Be2Zn2S3Se (P3m1)

This crystal was modelled from Cd2Zn2S3Se (P3m1; itself made from ZnS by substitution) by replacing Cd by Be.

Method
VASP relaxed the cell in PBEsol, with PBE PAW potentials (Be, S, Zn, Se), a 450 eV cutoff, Gaussian smearing of 0.02 eV. That geometry also served for the hybrid HSE06+D3(BJ) (VASP). A copy was also relaxed with the machine-learned potential SevenNet-0.

Computing times, on virtual CPUs of a shared server
Method | k-points | One run
PBEsol (VASP) | 9×9×2 | 56 s on 1 CPU
HSE06+D3(BJ) (VASP) | 5×5×1 | 3.1 min on 2 CPUs
SevenNet-0 | n/a | under 1 s on 1 CPU
One run is the wall time to compute the 8-atom cell from scratch, at fixed geometry with those k-points, plus any analysis of its bands, orbitals and charges, which differs between methods.

The HSE06+D3(BJ) k-mesh misses a band edge, which was reached by a step of 0.18 eV along the PBEsol bands. The formation energy's elemental references include the S8 molecule.

Structure
{"space_group": "P3m1 (No. 156)", "abc_angstrom": [3.655, 3.655, 12.031], "angles": [90, 90, 120], "sites": [["S", "1c", 0.6667, 0.3333, 0.4356], ["S", "1b", 0.3333, 0.6667, 0.7004], ["S", "1b", 0.3333, 0.6667, 0.1722], ["Zn", "1c", 0.6667, 0.3333, 0.2441], ["Zn", "1b", 0.3333, 0.6667, 0.5082], ["Se", "1a", 0, 0, 0.9378], ["Be", "1a", 0, 0, 0.7519], ["Be", "1b", 0.3333, 0.6667, 0.9997]]}

Properties
Property | Method and value
Band gap (eV) | PBEsol gives 2.87, HSE06+D3(BJ) gives 4.05
Formation energy (eV/atom) | PBEsol gives −0.848, SevenNet-0 gives −0.841
Volume per atom (Å³) | PBEsol gives 17.40, SevenNet-0 gives 18.16
Mean static permittivity | PBEsol gives 8.3

In PBEsol the gap is direct; the valence edge is mainly S p and Se p; the conduction edge is mainly S s and Zn s.

Stability
At 0 K, PBEsol finds no imaginary vibration at the zone centre.